Relaxed structures: TiNbS4

Films of TiNbS4 were cut with (010) or (100) faces. Each has the bulk's composition, and bare surfaces. Indices refer to the conventional cell of the ordered crystal (Cmmm). On the tetragonal axes of the simpler crystal in which Ti and Nb aren't told apart, (010) is of the type {110} and (100) is of the type {110}. The in-plane lattice was held at the bulk's, and all atoms relaxed.

The (010) surface of TiNbS4 (Cmmm), 8.4 Å film, relaxed in PBEsol (VASP):
12
Lattice="3.317 0 0 0 8.3091 0 0 0 20.6923" pbc="T T F"
S 1.658 4.155 6.367
Nb 0 4.155 8.04
S 0 1.631 8.117
S 0 6.678 8.117
Ti 1.658 0 8.522
S 1.658 4.155 9.848
S 1.658 0 10.844
Ti 1.658 4.155 12.171
S 0 2.523 12.575
S 0 5.786 12.575
Nb 0 0 12.652
S 1.658 0 14.325

The (100) surface of TiNbS4 (Cmmm), 12.5 Å film, relaxed in PBEsol (VASP):
18
Lattice="8.4236 0 0 0 3.317 0 0 0 24.6396" pbc="T T F"
S 0 0 6.481
S 2.531 1.658 7.873
S 5.892 1.658 7.873
Ti 0 1.658 8.048
Nb 4.212 0 8.326
S 0 0 9.818
S 4.212 0 10.624
Nb 0 0 12.32
S 1.759 1.658 12.32
Ti 4.212 1.658 12.32
S 6.664 1.658 12.32
S 4.212 0 14.015
S 0 0 14.821
Nb 4.212 0 16.314
Ti 0 1.658 16.592
S 2.531 1.658 16.767
S 5.892 1.658 16.767
S 0 0 18.159
